Orthorhombic InAl2GaP3Sb from first principles

This crystal was built from InGa3P3Sb (Pm; itself made from GaP by substitution) by replacing 66.7% of the Ga by Al in an ordered pattern, then rearranging the Ga and In atoms into a pattern of space group Ima2.

Structure relaxed by HSE06 in the program VASP. Relaxed separately: r2SCAN (VASP) and the machine-learned potential PET-OMat-S.

Computing times, on virtual CPUs of a shared Intel Xeon server
Method | k-points | One run
HSE06 (VASP) | 2×2×2 | 4.5 min on 12 CPUs
r2SCAN (VASP) | 4×4×4 | 3.6 min on 4 CPUs
mBJ (VASP) | 4×4×4 | 9.2 min on 2 CPUs
PBE0 (VASP) | 2×2×2 | 3.5 min on 8 CPUs
PET-OMat-S | n/a | under 1 s on 1 CPU
One run is the wall time to compute the 16-atom cell from scratch, at fixed geometry with those k-points, plus any analysis of its bands, orbitals and charges, which differs between methods. Semilocal runs correct the energies, forces and stresses of HSE06 (VASP) for a coarse k-mesh, and a single run's time leaves them out.

Spin-orbit coupling is left out of the properties listed below, though the crystal holds Sb. The formation energy's elemental references include orthorhombic P. The HSE06 k-mesh is coarse, which can put its gap about 0.05 eV off.

data_InAl2GaP3Sb
_symmetry_space_group_name_H-M 'Ima2'
_symmetry_Int_Tables_number 46
_cell_length_a 8.133
_cell_length_b 8.121
_cell_length_c 11.478
_cell_angle_alpha 90
_cell_angle_beta 90
_cell_angle_gamma 90
loop_
_atom_site_label
_atom_site_fract_x
_atom_site_fract_y
_atom_site_fract_z
P1 0.0103 0.2485 0.3781
P2 0.25 0.4897 0.1185
Al1 0 0 0.5002
Ga1 0.25 0.2616 0.2544
In1 0.25 0.736 0.2549
Al2 0 0 0.9821
Sb1 0.25 0.0077 0.1185

At 0 K, PET-OMat-S finds no imaginary vibration at the zone centre.

Band gap (eV): HSE06 gives 1.29, r2SCAN gives 0.86
Formation energy (eV/atom): HSE06 gives −0.414, r2SCAN gives −0.425, PET-OMat-S gives −0.318
Volume per atom (Å³): HSE06 gives 23.69, r2SCAN gives 23.71, PET-OMat-S gives 24.32
Bulk modulus (GPa): PET-OMat-S gives 63

In HSE06 the gap is direct in this ordered cell. PBE0 typically makes a semiconductor's gap 0.5 eV too wide. The hybrid PBE0 in the program VASP disagrees on the band gap, giving 1.95 eV. PBEsol in the program VASP disagrees on the band gap, giving 0.50 eV. The tight-binding model GFN1-xTB has no result, as it failed a test of convergence.